Computed properties of Pb4Se3S5 (Cm)

Pb4Se3S5 was modelled from SnS2 (Fd-3m) by replacing Sn by Pb, then replacing 37.5% of the S by Se in an ordered pattern.

We optimised the atoms and lattice with plane-wave r2SCAN in our DFT code, keeping the symmetry. For comparison we relaxed it with PBEsol (our DFT code) and the machine-learned potential PET-OMat-S.

Computing times, on virtual CPUs of a shared AMD EPYC server
Method | k-points | One run
r2SCAN (our DFT code) | 6×6×6 | 3 min on 2 CPUs
PBEsol (our DFT code) | 6×6×6 | 3 min on 1 CPU
rSCAN (VASP) | 6×6×6 | not given
mTASK (VASP) | 6×6×6 | not given
HSE06 (our DFT code) | 6×6×6 | 1.8 min on 12 CPUs
PET-OMat-S | n/a | under 1 s on 1 CPU
One run is the wall time to compute the 12-atom cell from scratch, at fixed geometry with those k-points, plus any analysis of its bands, orbitals and charges, which differs between methods.

The formation energy's elemental references include the S8 molecule. The density of states is a broadened average over interpolated bands, and can be 20% or more from the value at the Fermi level itself.

Method | Formation energy (eV/atom) | Volume per atom (Å³) | Bulk modulus (GPa) | Density of states within 0.4 eV of E_F (states/eV per atom)
r2SCAN | −0.103 | 27.69 | n/a | 0.40
PBEsol | −0.001 | 26.43 | n/a | 0.45
PET-OMat-S | 0.008 | 28.28 | 27 | n/a

It has no band gap in r2SCAN, and the states at the Fermi level are mainly Se p and S p. mTASK in the program VASP disagrees on the band gap, giving 0.40 eV. PBEsol in the program VASP has no result, as its relaxation didn't settle in 14 steps.

At 0 K, r2SCAN finds no imaginary vibration at the zone centre.

The crystal is monoclinic, Cm (No. 8), with a = 13.324 Å, b = 7.880 Å, c = 7.685 Å, β = 124.6°. Its sites are Se 2a (0.8796, 0, 0.117), 2a (0.3677, 0, 0.627), 2a (0.8796, 0, 0.638); S 2a (0.3790, 0, 0.135), 4b (0.1282, 0.261, 0.127), 4b (0.1202, 0.260, 0.618); Pb 2a (0.6243, 0, 0.374), 2a (0.6236, 0, 0.872), 4b (0.3747, 0.249, 0.373).